Relaxed structures: AlSb

Films of AlSb with (10-10) faces were cut to different thicknesses. Each has the bulk's composition, and bare surfaces. The in-plane lattice was held at the bulk's, and all atoms relaxed.

The (10-10) surface of AlSb (P63mc), 3.8 Å film, relaxed in PBE (VASP):
4
Lattice="4.3947 0 0 0 7.2318 0 0 0 14.2663" pbc="T T F"
Sb 2.197 4.655 6.129
Al 0 3.444 7.013
Al 2.197 7.06 7.254
Sb 0 1.039 8.137

The (10-10) surface of AlSb (P63mc), 7.6 Å film, relaxed in PBE (VASP):
8
Lattice="4.3947 0 0 0 7.2318 0 0 0 18.0654" pbc="T T F"
Sb 2.197 4.452 6.192
Al 2.197 6.884 7.149
Al 0 3.824 7.657
Sb 0 1.04 7.785
Sb 0 4.656 10.281
Al 0 0.208 10.408
Al 2.197 3.268 10.916
Sb 2.197 0.836 11.873

The (10-10) surface of AlSb (P63mc), 11.4 Å film, relaxed in PBE (VASP):
12
Lattice="4.3947 0 0 0 7.2318 0 0 0 21.8644" pbc="T T F"
Sb 2.197 4.409 6.196
Al 2.197 6.838 7.139
Al 0 3.789 7.663
Sb 0 1.009 7.763
Al 0 0.061 10.331
Sb 0 4.577 10.259
Al 2.197 3.676 11.533
Sb 2.197 0.961 11.606
Sb 2.197 4.625 14.101
Al 2.197 0.174 14.201
Al 0 3.222 14.726
Sb 0 0.793 15.668

The (10-10) surface of AlSb (P63mc), 15.2 Å film, relaxed in PBE (VASP):
16
Lattice="4.3947 0 0 0 7.2318 0 0 0 25.6634" pbc="T T F"
Sb 2.197 4.388 6.197
Al 2.197 6.819 7.132
Al 0 3.775 7.667
Sb 0 0.992 7.755
Al 0 0.03 10.316
Sb 0 4.552 10.265
Al 2.197 3.661 11.542
Sb 2.197 0.951 11.579
Al 2.197 0.045 14.121
Sb 2.197 4.567 14.084
Al 0 3.645 15.348
Sb 0 0.936 15.399
Sb 0 4.608 17.909
Al 0 0.159 17.997
Al 2.197 3.203 18.532
Sb 2.197 0.772 19.467
